Relaxed structures: Co4PtFe

In Co4PtFe, every Pt atom was replaced by Pd or Ag. Each began in the structure of Co4PtFe, and the atoms and the lattice relaxed within its symmetry.

Co4PtFe (Pmm2), spin-polarized, relaxed in LDA (doubtful):
{"group": "Pmm2", "cell": {"a": 2.539, "b": 3.448, "c": 7.597}, "sites": [["Co", "1a", 0, 0, 0.6752], ["Co", "1a", 0, 0, 0.9874], ["Co", "1d", 0.5, 0.5, 0.5234], ["Co", "1d", 0.5, 0.5, 0.8323], ["Fe", "1d", 0.5, 0.5, 0.1473], ["Pt", "1a", 0, 0, 0.3345]]}

Co4PdFe (Pmm2), spin-polarized, relaxed in LDA (doubtful):
{"group": "Pmm2", "cell": {"a": 2.517, "b": 3.439, "c": 7.609}, "sites": [["Co", "1a", 0, 0, 0.6739], ["Co", "1a", 0, 0, 0.9878], ["Co", "1d", 0.5, 0.5, 0.5241], ["Co", "1d", 0.5, 0.5, 0.8323], ["Fe", "1d", 0.5, 0.5, 0.1472], ["Pd", "1a", 0, 0, 0.3348]]}

Co4AgFe (Pmm2), spin-polarized, relaxed in LDA:
{"group": "Pmm2", "cell": {"a": 2.529, "b": 3.435, "c": 7.773}, "sites": [["Ag", "1a", 0, 0, 0.3354], ["Co", "1a", 0, 0, 0.6773], ["Co", "1a", 0, 0, 0.9849], ["Co", "1d", 0.5, 0.5, 0.5333], ["Co", "1d", 0.5, 0.5, 0.8332], ["Fe", "1d", 0.5, 0.5, 0.1359]]}
